Crystal record: SrCaAuP (F-43m)

SrCaAuP was built from SrCaAuSb (F-43m) by replacing Sb by P.

Method
VASP relaxed the cell in r2SCAN, with PBE PAW potentials (P, Ca_sv, Sr_sv, Au), a 450 eV cutoff, Gaussian smearing of 0.02 eV. That geometry also served for G0W0@HSE06 (VASP).

Computing times, on virtual CPUs of a shared Intel Xeon server
Method | k-points | One run
r2SCAN (VASP) | 6×6×6 | not given
MS2 (GPAW) | 6×6×6 | 73 s on 2 CPUs
TASK (GPAW) | 6×6×6 | 36 s on 2 CPUs
HSE06 (VASP) | 3×3×3 | not given
N12-SX (VASP) | 3×3×3 | not given
G0W0@HSE06 (VASP) | 4×4×4 | not given
evGW0@r2SCAN (VASP) | 4×4×4 | not given
One run is the wall time to compute the 4-atom cell from scratch, at fixed geometry with those k-points, plus any analysis of its bands, orbitals and charges, which differs between methods. Semilocal runs correct the energies, forces and stresses of HSE06 (VASP) and N12-SX (VASP) for a coarse k-mesh, and a single run's time leaves them out.

The G0W0@HSE06 k-mesh misses a band edge, which was reached by a step of 0.23 eV along the r2SCAN bands. The formation energy's elemental references include orthorhombic P. A mobility here is the drift mobility that phonons alone allow, with no impurities, defects or alloy disorder; a Hall mobility can be 0.6 to 2 times that. It is from the Boltzmann equation at the r2SCAN geometry, with bands fitted to a separate HSE06 run and spin–orbit coupling added. The phonons and couplings are PBEsol's, as the program for them takes no meta-GGA. The phonons are adjusted to match the speeds of sound and zone-centre vibrations of r2SCAN (VASP), and PBEsol's permittivity is lowered by a rule tuned to measured ones. In tests with r2SCAN the mobility was 0.7 to 1.2 times the highest measured one for the purest crystals (Si, Ge, GaAs and InP). Across 33 crystals this ratio was typically 1.3, as it was with PBEsol, and between 0.8 and 5 in four cases out of five. A change of under about 10% can be numerical. For electrons, two kinds of valley lie so close in energy that HSE06's usual error could change the mobility greatly.

Properties
Property | r2SCAN | G0W0@HSE06
Band gap (eV) | 0.72 | 0.97
Formation energy (eV/atom) | −1.018 | n/a
Volume per atom (Å³) | 24.67 | n/a
Electron mobility at 300 K (mean over directions), in cm²/(V s) | 247 | n/a

In r2SCAN the gap is indirect; the valence edge is mainly P p and Au s; the conduction edge is mainly Au p, Ca d and Sr d. The self-consistent evGW0@r2SCAN in the program VASP gives a band gap of 1.01 eV. LDA in the program GPAW disagrees on the band gap, giving 0.35 eV. Local-orbital vdW-DF-C09 in the program SIESTA disagrees on the band gap, giving 0.38 eV.

Stability
At 0 K, r2SCAN finds no imaginary vibration at the zone centre.

Structure
The crystal is cubic (F-43m). Its primitive cell in POSCAR format:
SrCaAuP
1.0
0 3.6678 3.6678
3.6678 0 3.6678
3.6678 3.6678 0
Ca Sr P Au
1 1 1 1
Direct
0.5 0.5 0.5
0 0 0
0.25 0.25 0.25
0.75 0.75 0.75